Computed properties of LaScNiS3 (P21/m)

The starting structure is a calculated one from the Alexandria database (agm005034948).

Method
Our DFT code relaxed the cell in r2SCAN, with our DFT code's soft PAW datasets, plane waves to 500 eV, Gaussian smearing of 0.02 eV. A copy was also relaxed with PBEsol (our DFT code) and the machine-learned potential PET-OMat-S.

Computing times, on virtual CPUs of a shared AMD EPYC server
Method | k-points | One run
r2SCAN (our DFT code) | 3×7×3 | 66 s on 1 CPU
r2SCAN (VASP) | 3×7×3 | not given
PBEsol (our DFT code) | 3×7×3 | 33 s on 1 CPU
r2SCAN+rVV10 (our DFT code) | 3×7×3 | 36 s on 1 CPU
TM (VASP) | 3×7×3 | not given
HSE06 (our DFT code) | 2×4×2 | 1.7 min on 1 CPU
PET-OMat-S | n/a | under 1 s on 1 CPU
One run is the wall time to compute the 12-atom cell from scratch, at fixed geometry with those k-points, plus any analysis of its bands, orbitals and charges, which differs between methods.

The properties listed below are for a state with no moment on Ni. The formation energy's elemental references include the S8 molecule.

Structure
The crystal is monoclinic (P21/m). Its primitive cell in extended XYZ format, in Å:
12
Lattice="7.7945 0 -0.0037 0 3.78 0 -2.0775 0 8.0472" pbc="T T T"
S -0.979 2.835 6.958
S 6.696 0.945 1.086
S 2.621 2.835 6.758
S 3.096 0.945 1.285
S 5.099 2.835 3.852
S 0.618 0.945 4.192
Sc 4.927 2.835 1.36
Sc 0.79 0.945 6.684
Ni -0.496 2.835 4.761
Ni 6.213 0.945 3.282
La 0.974 2.835 1.989
La 4.743 0.945 6.055

Stability
At 0 K, PBEsol finds no imaginary vibration at the zone centre.

Properties
Property | Method and value
Formation energy (eV/atom) | r2SCAN gives −1.937, PBEsol gives −1.791, PET-OMat-S gives −1.704
Volume per atom (Å³) | r2SCAN gives 19.76, PBEsol gives 19.00, PET-OMat-S gives 19.79
Bulk modulus (GPa) | PBEsol gives 88, PET-OMat-S gives 80
Shear modulus (GPa) | PBEsol gives 48, PET-OMat-S gives 41
Debye temperature from elasticity (K) | PBEsol gives 386, PET-OMat-S gives 363
Highest TO phonon at Γ (cm⁻¹) | PBEsol gives 345, PET-OMat-S gives 328

It has no band gap in r2SCAN.